Relaxed structures from a DFT study of Na on Ba's site in BaTiO3 (P4mm)

They can include metastable forms and reference structures, such as a clean host or a free molecule. Learned potentials proposed many of the starting structures, and made any amorphous part.

A periodic cell (Ba11NaO36Ti12, charge -1), relaxed in DD-RSH-CAM:
60
Lattice="-3.972 -7.944 -4.1134 3.972 -7.944 4.1134 -7.944 3.972 4.1134" pbc="T T T"
Ti -2.13 -9.945 -2.186
Ti -2.137 -6.053 -2.183
Ti -6.03 -5.977 -2.183
O -1.999 -11.857 -1.977
O -3.972 -9.938 -1.952
O -5.976 -7.946 -1.954
O -1.985 -7.922 -1.956
O -7.897 -5.957 -1.969
O -3.957 -5.94 -1.957
O -1.991 -3.931 -1.982
Ba -0.073 -11.919 -0.018
Ba -0.058 -7.951 -0.012
Ba -4.037 -7.945 0.006
Ba -7.998 -3.989 -0.024
Ba -4.021 -3.974 -0.006
Ba -0.062 -3.977 -0.026
O -9.961 -5.959 0.147
O -1.996 -1.966 0.142
O -2.011 -13.894 0.155
O -5.976 -9.926 0.227
O -2.016 -9.914 0.194
O -5.964 -5.965 0.198
O -2.006 -5.967 0.179
O -5.965 -1.99 0.171
Ti -2.038 -1.919 1.911
Ti 1.899 -9.97 1.978
Ti -6.089 -9.948 2.017
Ti -2.085 -9.922 1.987
Ti -6.065 -5.959 1.985
Ti 1.903 -6.026 1.989
Ti -2.076 -5.932 1.971
Ti -6.057 -1.977 1.968
O -1.973 -11.915 2.139
O -7.935 -9.921 2.142
O 0.037 -9.913 2.149
O 1.988 -7.904 2.132
O 0.028 -5.961 2.145
O -7.915 -5.937 2.134
O -1.975 -3.991 2.127
O -7.905 -1.992 2.126
O -3.918 -1.982 2.127
O -5.973 -11.92 2.151
O -3.937 -9.935 2.169
O -1.984 -7.95 2.161
O -5.971 -7.935 2.178
O -3.935 -5.962 2.156
O -5.947 -3.968 2.153
O -5.966 -0.013 2.155
Ba -4.021 -7.941 4.108
Ba -0.049 -7.928 4.105
Ba -4.006 -3.963 4.076
Ba -0.059 -3.969 4.107
Ba -4.022 -0.003 4.097
O -5.991 -9.937 4.265
O -2.005 -5.95 4.31
O -5.977 -5.942 4.288
O -5.971 -1.988 4.297
Ti -2.109 -5.923 6.11
O -3.95 -5.95 6.243
Na -4.07 -3.989 7.827

A periodic cell (Ba11NaO36Ti12, net moment 1 μB), relaxed in DD-RSH-CAM:
60
Lattice="-3.972 -7.944 -4.1134 3.972 -7.944 4.1134 -7.944 3.972 4.1134" pbc="T T T"
Ti -5.913 -5.986 -2.188
O -2.007 -11.902 -1.98
O -3.986 -9.934 -1.973
O -5.983 -7.929 -1.954
O -1.995 -7.92 -1.965
O -7.95 -5.959 -1.988
O -3.97 -5.926 -1.959
O -1.958 -3.899 -1.977
Ba -0.06 -11.923 -0.042
Ba -4.028 -7.949 -0.005
Ba -0.063 -7.932 -0.019
Ba -7.993 -3.981 -0.016
Ba -4.015 -3.978 0.005
Ba -0.05 -3.986 0.016
O -1.987 -13.911 0.165
O -5.986 -9.94 0.216
O -2.031 -9.922 0.186
O -9.944 -5.96 0.161
O -5.981 -5.963 0.204
O -2.014 -5.962 0.191
O -5.985 -1.981 0.179
O -2.021 -1.97 0.155
Ti -10.047 -5.954 1.919
Ti -10.007 -2.063 1.931
Ti -2.024 -1.935 1.914
Ti -6.077 -9.938 1.999
Ti -2.102 -9.937 1.967
Ti 1.813 -9.933 1.963
Ti -6.055 -5.958 1.988
Ti -2.069 -5.951 1.979
Ti -6.033 -1.993 1.964
O -1.998 -11.927 2.136
O -7.95 -9.924 2.135
O -0.022 -9.925 2.136
O 2.018 -7.965 2.144
O 0.029 -5.979 2.144
O -7.94 -5.942 2.134
O -5.973 -3.953 2.136
O -1.991 -3.977 2.13
O -7.944 -1.991 2.129
O -3.972 -1.962 2.131
O -6.025 0.046 2.147
O -3.983 -9.954 2.168
O -5.984 -7.959 2.158
O -2.014 -7.958 2.153
O -3.961 -5.959 2.155
Ba -4.021 -7.936 4.09
Ba -0.019 -7.946 4.085
Ba -4.004 -3.966 4.073
Ba -0.027 -3.95 4.069
Ba -4.014 -0.014 4.111
O -5.989 -9.934 4.278
O -1.976 -5.951 4.288
O -6.012 -5.941 4.277
O -5.976 -1.995 4.293
Ti -1.873 -5.939 6.081
Ti -6.006 -2.025 6.087
O -3.987 -5.936 6.282
O -2.062 -4.028 6.268
Na -4.053 -3.91 7.989

A periodic cell (Ba11NaO36Ti12, charge +1), relaxed in r2SCAN:
60
Lattice="-3.972 -7.944 -4.1134 3.972 -7.944 4.1134 -7.944 3.972 4.1134" pbc="T T T"
Ti -5.965 -5.959 -2.204
O -3.933 -9.943 -2
O -5.93 -7.924 -2.03
O -1.978 -7.924 -2.02
O -7.928 -5.946 -1.979
O -3.946 -5.922 -2.032
Ba -3.99 -7.927 -0.061
Ba -0.012 -11.899 -0.005
Ba -7.909 -3.978 -0.023
Ba -3.982 -3.956 -0.023
O -2.076 -13.796 0.117
O -1.953 -9.896 0.117
O -5.944 -5.966 0.14
O -2.001 -5.955 0.087
O -9.944 -5.933 0.103
O -5.941 -1.953 0.099
O -1.953 -1.964 0.062
O -6.023 -9.923 0.219
Ti -9.98 -5.892 1.92
Ti -2.062 -5.938 1.925
Ti -10.01 -2.052 1.885
Ti -5.994 -1.903 1.945
Ti -2.006 -1.945 1.88
Ti -5.731 -9.912 2.041
Ti -1.864 -9.891 1.952
Ti -6.011 -5.902 1.977
Ti 1.801 -5.808 1.95
O -5.915 -11.896 2.13
O -1.94 -11.859 2.124
O -3.934 -9.893 2.101
O 0.065 -9.831 2.099
O -9.832 -7.949 2.101
O -1.972 -7.925 2.106
O -3.965 -5.99 2.094
O -7.933 -5.928 2.095
O -0.031 -5.942 2.086
O -5.943 -3.983 2.097
O -1.976 -3.958 2.071
O -7.934 -1.983 2.055
O -3.927 -1.96 2.069
O -9.917 0.023 2.068
O -5.952 -0.002 2.104
O -6.059 -8.022 2.16
Ba -3.957 -3.959 4.022
Ba -7.967 0.026 4.044
Ba -3.952 0.031 4.045
Ba -3.939 -7.898 4.091
Ba 0.004 -7.899 4.116
Ba -7.939 -3.949 4.052
Ba -0.023 -3.926 4.088
O -6.011 -9.953 4.152
O -5.943 -5.937 4.237
O -5.953 -1.944 4.23
Na -7.836 3.769 4.154
O -1.978 -5.921 4.254
Ti -5.876 -6.059 6.082
Ti -1.99 -5.847 6.098
O -3.967 -5.939 6.216
O -5.839 -3.858 6.287
O -4.62 -3.025 6.443
